Relaxed structures: Sn2GeSi

Hydrostatic pressure was applied to Sn2GeSi. The atoms and the lattice relaxed at each pressure.

Sn2GeSi (R3m), relaxed in PBEsol (VASP):
{"group": "R3m", "cell": {"a": 4.279, "c": 20.937}, "sites": [["Ge", "3a", 0, 0, 0.5059], ["Si", "3a", 0, 0, 0.6205], ["Sn", "3a", 0, 0, 0.1293], ["Sn", "3a", 0, 0, 0.9943]]}

Sn2GeSi (R3m), at 0.5 GPa, relaxed in PBEsol (VASP):
{"group": "R3m", "cell": {"a": 4.266, "c": 20.876}, "sites": [["Ge", "3a", 0, 0, 0.4941], ["Si", "3a", 0, 0, 0.3795], ["Sn", "3a", 0, 0, 0.0057], ["Sn", "3a", 0, 0, 0.8707]]}

Sn2GeSi (R3m), at 1 GPa, relaxed in PBEsol (VASP):
{"group": "R3m", "cell": {"a": 4.255, "c": 20.819}, "sites": [["Ge", "3a", 0, 0, 0.5059], ["Si", "3a", 0, 0, 0.6205], ["Sn", "3a", 0, 0, 0.1293], ["Sn", "3a", 0, 0, 0.9943]]}

Sn2GeSi (R3m), at 1.5 GPa, relaxed in PBEsol (VASP):
{"group": "R3m", "cell": {"a": 4.244, "c": 20.76}, "sites": [["Ge", "3a", 0, 0, 0.5059], ["Si", "3a", 0, 0, 0.6206], ["Sn", "3a", 0, 0, 0.1292], ["Sn", "3a", 0, 0, 0.9943]]}
